Relaxed structures: Ti4Pt3NiGe4

Biaxial strain was applied to Ti4Pt3NiGe4 in the (0001) plane. Positive strain is tensile. Indices refer to the conventional cell of the ordered crystal (R3m). On the cubic axes of the simpler crystal in which Ni and Pt aren't told apart, (0001) is of the type {111}. The atoms and the rest of the lattice relaxed, so that the only stress is the imposed one.

Ti4Pt3NiGe4 (R3m), -1.5% biaxial strain in the (0001) plane, relaxed in r2SCAN (VASP):
{"group": "R3m", "cell": {"a": 4.091, "c": 41.205}, "sites": [["Ge", "3a", 0, 0, 0.1208], ["Ge", "3a", 0, 0, 0.3775], ["Ge", "3a", 0, 0, 0.6255], ["Ge", "3a", 0, 0, 0.8735], ["Ni", "3a", 0, 0, 0.0623], ["Pt", "3a", 0, 0, 0.3145], ["Pt", "3a", 0, 0, 0.5626], ["Pt", "3a", 0, 0, 0.8108], ["Ti", "3a", 0, 0, 0.0036], ["Ti", "3a", 0, 0, 0.2515], ["Ti", "3a", 0, 0, 0.4996], ["Ti", "3a", 0, 0, 0.7479]]}

Ti4Pt3NiGe4 (R3m), -1.5% biaxial strain in the (0001) plane, relaxed in PBEsol (VASP):
{"group": "R3m", "cell": {"a": 4.069, "c": 41.012}, "sites": [["Ge", "3a", 0, 0, 0.1208], ["Ge", "3a", 0, 0, 0.3775], ["Ge", "3a", 0, 0, 0.6254], ["Ge", "3a", 0, 0, 0.8734], ["Ni", "3a", 0, 0, 0.0623], ["Pt", "3a", 0, 0, 0.3145], ["Pt", "3a", 0, 0, 0.5626], ["Pt", "3a", 0, 0, 0.8107], ["Ti", "3a", 0, 0, 0.0037], ["Ti", "3a", 0, 0, 0.2516], ["Ti", "3a", 0, 0, 0.4996], ["Ti", "3a", 0, 0, 0.7479]]}

Ti4Pt3NiGe4 (R3m), +1.5% biaxial strain in the (0001) plane, relaxed in r2SCAN (VASP):
{"group": "R3m", "cell": {"a": 4.216, "c": 40.304}, "sites": [["Ge", "3a", 0, 0, 0.1253], ["Ge", "3a", 0, 0, 0.3735], ["Ge", "3a", 0, 0, 0.622], ["Ge", "3a", 0, 0, 0.878], ["Ni", "3a", 0, 0, 0.9376], ["Pt", "3a", 0, 0, 0.1891], ["Pt", "3a", 0, 0, 0.4375], ["Pt", "3a", 0, 0, 0.6858], ["Ti", "3a", 0, 0, 0.2527], ["Ti", "3a", 0, 0, 0.5013], ["Ti", "3a", 0, 0, 0.7496], ["Ti", "3a", 0, 0, 0.9974]]}

Ti4Pt3NiGe4 (R3m), +1.5% biaxial strain in the (0001) plane, relaxed in PBEsol (VASP):
{"group": "R3m", "cell": {"a": 4.193, "c": 40.076}, "sites": [["Ge", "3a", 0, 0, 0.122], ["Ge", "3a", 0, 0, 0.3781], ["Ge", "3a", 0, 0, 0.6265], ["Ge", "3a", 0, 0, 0.8747], ["Ni", "3a", 0, 0, 0.0623], ["Pt", "3a", 0, 0, 0.3142], ["Pt", "3a", 0, 0, 0.5625], ["Pt", "3a", 0, 0, 0.8108], ["Ti", "3a", 0, 0, 0.0026], ["Ti", "3a", 0, 0, 0.2504], ["Ti", "3a", 0, 0, 0.4986], ["Ti", "3a", 0, 0, 0.7472]]}

Ti4Pt3NiGe4 (R3m), +3% biaxial strain in the (0001) plane, relaxed in r2SCAN (VASP):
{"group": "R3m", "cell": {"a": 4.278, "c": 39.894}, "sites": [["Ge", "3a", 0, 0, 0.1248], ["Ge", "3a", 0, 0, 0.3731], ["Ge", "3a", 0, 0, 0.6217], ["Ge", "3a", 0, 0, 0.8775], ["Ni", "3a", 0, 0, 0.9376], ["Pt", "3a", 0, 0, 0.1891], ["Pt", "3a", 0, 0, 0.4375], ["Pt", "3a", 0, 0, 0.6859], ["Ti", "3a", 0, 0, 0.253], ["Ti", "3a", 0, 0, 0.5018], ["Ti", "3a", 0, 0, 0.7501], ["Ti", "3a", 0, 0, 0.9979]]}

Ti4Pt3NiGe4 (R3m), +3% biaxial strain in the (0001) plane, relaxed in PBEsol (VASP):
{"group": "R3m", "cell": {"a": 4.255, "c": 39.655}, "sites": [["Ge", "3a", 0, 0, 0.1226], ["Ge", "3a", 0, 0, 0.3785], ["Ge", "3a", 0, 0, 0.627], ["Ge", "3a", 0, 0, 0.8752], ["Ni", "3a", 0, 0, 0.0623], ["Pt", "3a", 0, 0, 0.3141], ["Pt", "3a", 0, 0, 0.5625], ["Pt", "3a", 0, 0, 0.8108], ["Ti", "3a", 0, 0, 0.0021], ["Ti", "3a", 0, 0, 0.2499], ["Ti", "3a", 0, 0, 0.4982], ["Ti", "3a", 0, 0, 0.7468]]}

Ti4Pt3NiGe4 (R3m), +3% biaxial strain in the (0001) plane, other dimensions held, relaxed in r2SCAN (VASP):
{"group": "R3m", "cell": {"a": 4.278, "c": 40.732}, "sites": [["Ge", "3a", 0, 0, 0.1252], ["Ge", "3a", 0, 0, 0.3735], ["Ge", "3a", 0, 0, 0.6221], ["Ge", "3a", 0, 0, 0.8778], ["Ni", "3a", 0, 0, 0.9376], ["Pt", "3a", 0, 0, 0.189], ["Pt", "3a", 0, 0, 0.4375], ["Pt", "3a", 0, 0, 0.6859], ["Ti", "3a", 0, 0, 0.2525], ["Ti", "3a", 0, 0, 0.5013], ["Ti", "3a", 0, 0, 0.7497], ["Ti", "3a", 0, 0, 0.9977]]}

Ti4Pt3NiGe4 (R3m), +3% biaxial strain in the (0001) plane, other dimensions held, relaxed in PBEsol (VASP):
{"group": "R3m", "cell": {"a": 4.255, "c": 40.524}, "sites": [["Ge", "3a", 0, 0, 0.1222], ["Ge", "3a", 0, 0, 0.378], ["Ge", "3a", 0, 0, 0.6265], ["Ge", "3a", 0, 0, 0.8748], ["Ni", "3a", 0, 0, 0.0623], ["Pt", "3a", 0, 0, 0.3141], ["Pt", "3a", 0, 0, 0.5625], ["Pt", "3a", 0, 0, 0.8109], ["Ti", "3a", 0, 0, 0.0023], ["Ti", "3a", 0, 0, 0.2503], ["Ti", "3a", 0, 0, 0.4987], ["Ti", "3a", 0, 0, 0.7474]]}
